Relaxed structures: LuYO4

Films of LuYO4 with (010) faces were cut to different thicknesses. Each has the bulk's composition, and bare surfaces. Indices refer to the conventional cell of the ordered crystal (Cm). The in-plane lattice was held at the bulk's, and all atoms relaxed.

LuYO4 (Cm), relaxed in r2SCAN+D3(BJ)-ATM:
{"group": "Cm", "cell": {"a": 6.754, "b": 3.645, "c": 6.087, "beta": 96.08}, "sites": [["Lu", "2a", 0.4996, 0.5, 0.9999], ["O", "2a", 0.0343, 0, 0.3695], ["O", "2a", 0.0868, 0.5, 0.7848], ["O", "2a", 0.2742, 0.5, 0.681], ["O", "2a", 0.3267, 0, 0.077], ["Y", "2a", 0.3634, 0, 0.4571]]}

The (010) surface of LuYO4 (Cm), 3.6 Å film, relaxed in HSE06:
12
Lattice="6.1133 0.005 0 -0.6959 6.7456 0 0 0 14.8158" pbc="T T F"
O 1.344 4.822 6.427
O 0.793 6.167 6.411
O 5.439 1.236 6.504
O 3.595 3.124 6.573
Y 3.222 0.998 6.728
Lu -0.339 3.33 6.825
Lu -0.687 6.703 7.991
Y 2.874 4.371 8.087
O 3.247 6.497 8.242
O 5.091 4.609 8.312
O 1.692 1.449 8.389
O 1.141 2.794 8.405

The (010) surface of LuYO4 (Cm), 3.6 Å film, relaxed in PBEsol:
12
Lattice="6.0509 0 0 -0.6942 6.7168 0 0 0 14.8158" pbc="T T F"
O 1.357 4.795 6.419
O 0.74 6.136 6.395
O 5.402 1.231 6.496
O 3.547 3.109 6.576
Y 3.183 0.981 6.708
Lu -0.332 3.328 6.821
Lu -0.679 6.686 7.994
Y 2.835 4.339 8.107
O 3.199 6.468 8.24
O 5.055 4.589 8.32
O 1.704 1.436 8.397
O 1.087 2.778 8.421

The (010) surface of LuYO4 (Cm), 3.6 Å film, relaxed in r2SCAN:
12
Lattice="6.1025 -0.0054 0 -0.7062 6.7328 0 0 0 14.8158" pbc="T T F"
O 1.363 4.802 6.425
O 0.735 6.144 6.391
O 5.447 1.234 6.488
O 3.58 3.114 6.582
Y 3.212 0.978 6.696
Lu -0.34 3.34 6.826
Lu -0.693 6.706 7.99
Y 2.859 4.344 8.12
O 3.226 6.481 8.234
O 5.094 4.6 8.328
O 1.716 1.435 8.391
O 1.088 2.778 8.425

The (010) surface of LuYO4 (Cm), 3.6 Å film, relaxed in r2SCAN+D3(BJ)-ATM:
12
Lattice="6.0872 -0.0079 0 -0.7071 6.7173 0 0 0 14.8158" pbc="T T F"
O 1.368 4.792 6.421
O 0.719 6.128 6.384
O 5.436 1.228 6.484
O 3.567 3.107 6.58
Y 3.203 0.97 6.69
Lu -0.34 3.336 6.821
Lu -0.693 6.695 7.995
Y 2.849 4.329 8.126
O 3.213 6.465 8.236
O 5.082 4.587 8.331
O 1.722 1.433 8.395
O 1.073 2.769 8.431

The (010) surface of LuYO4 (Cm), 5.4 Å film, relaxed in HSE06:
18
Lattice="6.1133 0.005 0 -0.6959 6.7456 0 0 0 16.6315" pbc="T T F"
O 1.315 4.823 6.471
O 0.831 6.199 6.536
Y 3.309 0.968 6.594
O 5.481 1.243 6.586
O 3.549 3.094 6.558
Lu 5.688 3.345 6.639
O 1.796 1.543 8.316
O 1.049 2.77 8.316
Y 2.787 4.319 8.316
O 5.12 4.53 8.316
O 3.212 6.538 8.316
Lu -0.618 6.742 8.316
Y 3.309 0.968 10.037
O 5.481 1.243 10.046
Lu 5.688 3.345 9.993
O 3.549 3.094 10.074
O 0.831 6.199 10.096
O 1.315 4.823 10.161

The (010) surface of LuYO4 (Cm), 5.4 Å film, relaxed in PBEsol:
18
Lattice="6.0509 0 0 -0.6942 6.7168 0 0 0 16.6315" pbc="T T F"
O 1.329 4.799 6.466
O 0.777 6.171 6.535
Y 3.264 0.956 6.59
O 5.442 1.237 6.592
O 3.503 3.078 6.558
Lu 5.637 3.329 6.643
O 1.781 1.517 8.316
O 1.028 2.772 8.316
Y 2.761 4.3 8.316
O 5.078 4.506 8.316
O 3.168 6.51 8.316
Lu -0.626 6.712 8.316
Y 3.264 0.956 10.041
O 5.442 1.237 10.039
Lu 5.637 3.329 9.989
O 3.503 3.078 10.074
O 0.777 6.171 10.097
O 1.329 4.799 10.166

The (010) surface of LuYO4 (Cm), 5.4 Å film, relaxed in r2SCAN:
18
Lattice="6.1025 -0.0054 0 -0.7062 6.7328 0 0 0 16.6315" pbc="T T F"
O 3.54 3.082 6.545
O 1.341 4.81 6.457
O 0.767 6.182 6.527
Y 3.291 0.95 6.578
O 5.483 1.238 6.587
Lu 5.683 3.336 6.635
Lu 0.068 0 8.316
O 1.797 1.524 8.316
O 1.03 2.775 8.316
Y 2.783 4.3 8.316
O 5.119 4.511 8.316
O 3.187 6.52 8.316
O 5.483 1.238 10.045
Lu 5.683 3.336 9.996
Y 3.291 0.95 10.054
O 3.54 3.082 10.087
O 0.767 6.182 10.104
O 1.341 4.81 10.175

The (010) surface of LuYO4 (Cm), 5.4 Å film, relaxed in r2SCAN+D3(BJ)-ATM:
18
Lattice="6.0872 -0.0079 0 -0.7071 6.7173 0 0 0 16.6315" pbc="T T F"
O 3.528 3.073 6.541
O 1.348 4.801 6.452
O 0.75 6.166 6.52
Y 3.279 0.942 6.575
O 5.47 1.232 6.584
Lu 5.671 3.33 6.632
Lu 0.065 0.001 8.316
O 1.796 1.52 8.316
O 1.023 2.769 8.316
Y 2.777 4.286 8.316
O 5.108 4.498 8.316
O 3.173 6.504 8.316
O 5.47 1.232 10.047
Lu 5.671 3.33 10
Y 3.279 0.942 10.057
O 3.528 3.073 10.09
O 0.75 6.166 10.112
O 1.348 4.801 10.18

The (010) surface of LuYO4 (Cm), 7.3 Å film, relaxed in HSE06:
24
Lattice="6.1133 0.005 0 -0.6959 6.7456 0 0 0 18.4473" pbc="T T F"
O 1.334 4.826 6.438
O 3.578 3.106 6.54
O 0.804 6.185 6.495
Y 3.278 0.972 6.638
O 5.462 1.235 6.573
Lu 5.725 3.345 6.707
Y 2.843 4.321 8.205
Lu -0.672 6.735 8.209
O 1.783 1.533 8.334
O 3.179 6.528 8.326
O 1.064 2.78 8.362
O 5.149 4.538 8.357
O 5.497 1.166 10.09
O 3.527 3.155 10.122
O 1.435 4.906 10.113
O 0.716 6.153 10.085
Y 3.191 0.948 10.242
Lu -0.324 3.362 10.239
Lu 5.377 6.718 11.74
Y 2.93 4.345 11.809
O 5.114 4.608 11.874
O 3.23 6.479 11.908
O 1.682 1.453 12.01
O 1.152 2.812 11.952

The (010) surface of LuYO4 (Cm), 7.3 Å film, relaxed in PBEsol:
24
Lattice="6.0509 0 0 -0.6942 6.7168 0 0 0 18.4473" pbc="T T F"
O 1.348 4.802 6.432
O 3.532 3.089 6.54
O 0.75 6.156 6.493
Y 3.234 0.959 6.631
O 5.425 1.232 6.581
Lu 5.673 3.332 6.712
Y 2.812 4.299 8.211
Lu -0.675 6.705 8.215
O 1.771 1.512 8.338
O 3.135 6.499 8.326
O 1.037 2.778 8.372
O 5.106 4.514 8.364
O 5.453 1.155 10.084
O 3.482 3.141 10.122
O 1.423 4.871 10.109
O 0.69 6.136 10.075
Y 3.159 0.941 10.236
Lu -0.327 3.346 10.232
Lu 5.326 6.691 11.735
Y 2.887 4.317 11.816
O 5.077 4.59 11.866
O 3.185 6.447 11.908
O 1.695 1.443 12.016
O 1.097 2.798 11.954

The (010) surface of LuYO4 (Cm), 7.3 Å film, relaxed in r2SCAN:
24
Lattice="6.1025 -0.0054 0 -0.7062 6.7328 0 0 0 18.4473" pbc="T T F"
O 1.356 4.811 6.421
O 3.567 3.093 6.525
O 0.742 6.166 6.483
Y 3.263 0.953 6.612
O 5.468 1.233 6.571
Lu 5.718 3.34 6.703
Y 2.832 4.3 8.208
Lu -0.686 6.726 8.21
O 1.786 1.518 8.329
O 3.159 6.51 8.316
O 1.04 2.782 8.368
O 5.144 4.52 8.361
O 5.497 1.153 10.086
O 3.512 3.143 10.131
O 1.432 4.885 10.118
O 0.687 6.148 10.079
Y 3.185 0.933 10.24
Lu -0.333 3.36 10.238
Lu 5.365 6.707 11.744
Y 2.91 4.319 11.835
O 5.115 4.6 11.876
O 3.214 6.46 11.922
O 1.709 1.445 12.027
O 1.095 2.799 11.964

The (010) surface of LuYO4 (Cm), 7.3 Å film, relaxed in r2SCAN+D3(BJ)-ATM:
24
Lattice="6.0872 -0.0079 0 -0.7071 6.7173 0 0 0 18.4473" pbc="T T F"
O 1.362 4.801 6.416
O 3.555 3.084 6.523
O 0.726 6.149 6.477
Y 3.252 0.946 6.609
O 5.456 1.228 6.568
Lu 5.705 3.333 6.7
Y 2.824 4.286 8.21
Lu -0.688 6.712 8.211
O 1.785 1.514 8.33
O 3.147 6.494 8.315
O 1.031 2.775 8.369
O 5.131 4.507 8.362
O 5.484 1.148 10.086
O 3.5 3.135 10.132
O 1.431 4.873 10.117
O 0.678 6.134 10.078
Y 3.178 0.928 10.238
Lu -0.334 3.353 10.236
Lu 5.351 6.692 11.747
Y 2.898 4.305 11.839
O 5.102 4.587 11.879
O 3.202 6.443 11.924
O 1.716 1.443 12.031
O 1.08 2.791 11.971

The (010) surface of LuYO4 (Cm), 9.1 Å film, relaxed in HSE06:
30
Lattice="6.1133 0.005 0 -0.6959 6.7456 0 0 0 20.263" pbc="T T F"
O 1.331 4.825 6.443
O 3.569 3.1 6.538
O 0.813 6.188 6.518
Y 3.292 0.968 6.607
O 5.472 1.24 6.584
Lu 5.715 3.347 6.676
Y 2.825 4.314 8.238
O 1.791 1.539 8.306
O 1.055 2.773 8.337
O 5.137 4.536 8.335
O 3.196 6.528 8.306
Lu -0.653 6.742 8.259
Y 3.253 0.939 10.132
O 5.52 1.174 10.132
O 3.5 3.145 10.132
Lu 5.725 3.369 10.132
O 1.421 4.899 10.132
O 0.717 6.165 10.132
O 1.055 2.773 11.926
O 5.137 4.536 11.928
O 1.791 1.539 11.957
Y 2.825 4.314 12.025
O 3.196 6.528 11.957
Lu -0.653 6.742 12.004
Lu 5.715 3.347 13.587
Y 3.292 0.968 13.656
O 5.472 1.24 13.679
O 3.569 3.1 13.725
O 0.813 6.188 13.745
O 1.331 4.825 13.82

The (010) surface of LuYO4 (Cm), 9.1 Å film, relaxed in PBEsol:
30
Lattice="6.0509 0 0 -0.6942 6.7168 0 0 0 20.263" pbc="T T F"
O 1.345 4.801 6.44
O 3.523 3.084 6.54
O 0.761 6.16 6.522
Y 3.249 0.956 6.604
O 5.434 1.235 6.596
Lu 5.663 3.334 6.685
Y 2.795 4.293 8.244
O 1.778 1.517 8.31
O 1.029 2.772 8.349
O 5.094 4.512 8.344
O 3.153 6.499 8.308
Lu -0.656 6.711 8.268
Y 3.214 0.932 10.132
O 5.476 1.164 10.132
O 3.456 3.129 10.132
Lu 5.665 3.344 10.132
O 1.412 4.869 10.132
O 0.683 6.146 10.132
O 1.029 2.772 11.914
O 5.094 4.512 11.919
O 1.778 1.517 11.953
Y 2.795 4.293 12.019
O 3.153 6.499 11.955
Lu -0.656 6.711 11.995
Lu 5.663 3.334 13.578
Y 3.249 0.956 13.659
O 5.434 1.235 13.667
O 3.523 3.084 13.723
O 0.761 6.16 13.741
O 1.345 4.801 13.823

The (010) surface of LuYO4 (Cm), 9.1 Å film, relaxed in r2SCAN:
30
Lattice="6.1025 -0.0054 0 -0.7062 6.7328 0 0 0 20.263" pbc="T T F"
O 1.354 4.81 6.422
O 3.56 3.088 6.52
O 0.753 6.17 6.507
Y 3.277 0.95 6.581
O 5.476 1.237 6.582
Lu 5.709 3.341 6.671
Y 2.815 4.293 8.234
Lu 0.037 0 8.259
O 1.792 1.522 8.299
O 1.032 2.775 8.341
O 5.134 4.519 8.336
O 3.176 6.509 8.295
Y 3.238 0.924 10.132
O 5.516 1.161 10.132
O 3.49 3.132 10.132
Lu 5.712 3.352 10.132
O 1.42 4.882 10.132
O 0.679 6.159 10.132
O 1.032 2.775 11.922
O 5.134 4.519 11.927
Lu 0.037 0 12.004
O 1.792 1.522 11.964
Y 2.815 4.293 12.029
O 3.176 6.509 11.968
Lu 5.709 3.341 13.592
Y 3.277 0.95 13.682
O 5.476 1.237 13.681
O 3.56 3.088 13.743
O 1.354 4.81 13.841
O 0.753 6.17 13.756

The (010) surface of LuYO4 (Cm), 9.1 Å film, relaxed in r2SCAN+D3(BJ)-ATM:
30
Lattice="6.0872 -0.0079 0 -0.7071 6.7173 0 0 0 20.263" pbc="T T F"
O 1.361 4.801 6.418
O 3.548 3.08 6.518
O 0.737 6.153 6.501
Y 3.266 0.943 6.579
O 5.464 1.232 6.581
Lu 5.696 3.335 6.669
Y 2.808 4.28 8.236
Lu 0.036 0.001 8.261
O 1.791 1.518 8.3
O 1.024 2.769 8.343
O 5.121 4.506 8.337
O 3.163 6.493 8.295
Y 3.228 0.919 10.132
O 5.503 1.155 10.132
O 3.48 3.123 10.132
Lu 5.697 3.343 10.132
O 1.419 4.871 10.132
O 0.67 6.144 10.132
O 1.024 2.769 11.92
O 5.121 4.506 11.926
Lu 0.036 0.001 12.002
O 1.791 1.518 11.963
Y 2.808 4.28 12.027
O 3.163 6.493 11.968
Lu 5.696 3.335 13.594
Y 3.266 0.943 13.684
O 5.464 1.232 13.683
O 3.548 3.08 13.745
O 1.361 4.801 13.845
O 0.737 6.153 13.762
